Crystal record: Ga2SSe2 (Immm)

Ga2SSe2 was built from Sc2SSe2 (Immm) by replacing Sc by Ga.

Structure relaxed by r2SCAN in the program VASP. Also run on that structure: TASK (VASP). Relaxed separately: PBEsol (VASP) and the machine-learned potential PET-OMat-S.

Computing times, on virtual CPUs of a shared Intel Xeon server
Method | k-points | One run
r2SCAN (VASP) | 9×9×9 | not given
r2SCAN (GPAW) | 9×9×9 | 3 min on 8 CPUs
PBEsol (VASP) | 9×9×9 | not given
SCAN (VASP) | 9×9×9 | not given
TASK (VASP) | 9×9×9 | not given
HSE06 (VASP) | 5×5×5 | not given
PET-OMat-S | n/a | under 1 s on 1 CPU
One run is the wall time to compute the 5-atom cell from scratch, at fixed geometry with those k-points, plus any analysis of its bands, orbitals and charges, which differs between methods.

A machine-learned potential finds that this structure, once disturbed, distorts and gains at least 218 meV per atom. The formation energy's elemental references include the S8 molecule. TASK is a meta-GGA for band gaps, whose exchange depends strongly on the kinetic energy density, with LDA correlation. The density of states is a broadened average over interpolated bands, and can be 20% or more from the value at the Fermi level itself.

The crystal is orthorhombic (Immm). Its primitive cell in POSCAR format:
Ga2SSe2
1.0
-3.5329 0 0
0 5.399 0
1.7665 -2.6995 -5.464
S Ga Se
1 2 2
Direct
0.5 0 0
0.839 0.839 0.678
0.161 0.161 0.322
0.1763 0.6763 0.3526
0.8237 0.3237 0.6474

Method | Formation energy (eV/atom) | Volume per atom (Å³) | Density of states at E_F (states/eV per atom)
r2SCAN | −0.448 | 20.84 | 0.26
PBEsol | −0.387 | 20.35 | 0.33
PET-OMat-S | −0.353 | 21.55 | n/a
TASK | n/a | n/a | 0.17

It has no band gap in r2SCAN.

At 0 K, PET-OMat-S finds it unstable, with imaginary vibration at the zone centre (down to 134i cm⁻¹).